Relaxed structures: Rh2NiCuAl4

In Rh2NiCuAl4 at 10 GPa, every Cu atom was replaced by Ag or Pt. Each began in the structure of Rh2NiCuAl4, and the atoms and the lattice relaxed at 10 GPa within its symmetry.

Rh2NiCuAl4 (Amm2), at 10 GPa, relaxed in r2SCAN+SOC:
{"group": "Amm2", "cell": {"a": 4.14, "b": 5.649, "c": 8.364}, "sites": [["Al", "4d", 0, 0.2383, 0.7563], ["Al", "4e", 0.5, 0.2435, 0.9936], ["Cu", "2a", 0, 0, 0.0171], ["Ni", "2b", 0.5, 0, 0.7348], ["Rh", "2a", 0, 0, 0.5], ["Rh", "2b", 0.5, 0, 0.2485]]}

Rh2NiAgAl4 (Amm2), at 10 GPa, relaxed in r2SCAN:
{"group": "Amm2", "cell": {"a": 4.197, "b": 5.797, "c": 8.475}, "sites": [["Ag", "2a", 0, 0, 0.0104], ["Al", "4d", 0, 0.2395, 0.7532], ["Al", "4e", 0.5, 0.2424, 0.4975], ["Ni", "2b", 0.5, 0, 0.7392], ["Rh", "2a", 0, 0, 0.4984], ["Rh", "2b", 0.5, 0, 0.2506]]}

Rh2NiAgAl4 (Amm2), at 10 GPa, relaxed in PBEsol:
{"group": "Amm2", "cell": {"a": 4.189, "b": 5.78, "c": 8.461}, "sites": [["Ag", "2a", 0, 0, 0.0118], ["Al", "4d", 0, 0.2387, 0.7537], ["Al", "4e", 0.5, 0.2431, 0.497], ["Ni", "2b", 0.5, 0, 0.7384], ["Rh", "2a", 0, 0, 0.498], ["Rh", "2b", 0.5, 0, 0.2503]]}

Rh2NiAgAl4 (Amm2), at 10 GPa, relaxed in r2SCAN+SOC:
{"group": "Amm2", "cell": {"a": 4.197, "b": 5.796, "c": 8.475}, "sites": [["Ag", "2a", 0, 0, 0.0105], ["Al", "4d", 0, 0.2394, 0.7533], ["Al", "4e", 0.5, 0.2425, 0.4974], ["Ni", "2b", 0.5, 0, 0.7391], ["Rh", "2a", 0, 0, 0.4984], ["Rh", "2b", 0.5, 0, 0.2506]]}

Rh2NiAgAl4 (Amm2), at 10 GPa, relaxed in HSE06:
{"group": "Amm2", "cell": {"a": 4.2, "b": 5.767, "c": 8.49}, "sites": [["Ag", "2a", 0, 0, 0.0124], ["Al", "4d", 0, 0.2391, 0.7533], ["Al", "4e", 0.5, 0.2412, 0.4981], ["Ni", "2b", 0.5, 0, 0.7368], ["Rh", "2a", 0, 0, 0.4968], ["Rh", "2b", 0.5, 0, 0.2513]]}

Rh2NiPtAl4 (Amm2), at 10 GPa, relaxed in r2SCAN:
{"group": "Amm2", "cell": {"a": 4.218, "b": 5.646, "c": 8.501}, "sites": [["Al", "4d", 0, 0.24, 0.7542], ["Al", "4e", 0.5, 0.2481, 0.4967], ["Ni", "2b", 0.5, 0, 0.7379], ["Pt", "2a", 0, 0, 0.0102], ["Rh", "2a", 0, 0, 0.4991], ["Rh", "2b", 0.5, 0, 0.2511]]}

Rh2NiPtAl4 (Amm2), at 10 GPa, relaxed in PBEsol:
{"group": "Amm2", "cell": {"a": 4.214, "b": 5.624, "c": 8.498}, "sites": [["Al", "4d", 0, 0.2395, 0.755], ["Al", "4e", 0.5, 0.2486, 0.4958], ["Ni", "2b", 0.5, 0, 0.7364], ["Pt", "2a", 0, 0, 0.0119], ["Rh", "2a", 0, 0, 0.4993], ["Rh", "2b", 0.5, 0, 0.2509]]}

Rh2NiPtAl4 (Amm2), at 10 GPa, relaxed in r2SCAN+SOC:
{"group": "Amm2", "cell": {"a": 4.216, "b": 5.645, "c": 8.499}, "sites": [["Al", "4d", 0, 0.2398, 0.7544], ["Al", "4e", 0.5, 0.2483, 0.4964], ["Ni", "2b", 0.5, 0, 0.7377], ["Pt", "2a", 0, 0, 0.0105], ["Rh", "2a", 0, 0, 0.4993], ["Rh", "2b", 0.5, 0, 0.2509]]}

Rh2NiPtAl4 (Amm2), at 10 GPa, relaxed in HSE06:
{"group": "Amm2", "cell": {"a": 4.205, "b": 5.628, "c": 8.511}, "sites": [["Al", "4d", 0, 0.2391, 0.7548], ["Al", "4e", 0.5, 0.2481, 0.4963], ["Ni", "2b", 0.5, 0, 0.7356], ["Pt", "2a", 0, 0, 0.0127], ["Rh", "2a", 0, 0, 0.4981], ["Rh", "2b", 0.5, 0, 0.2514]]}
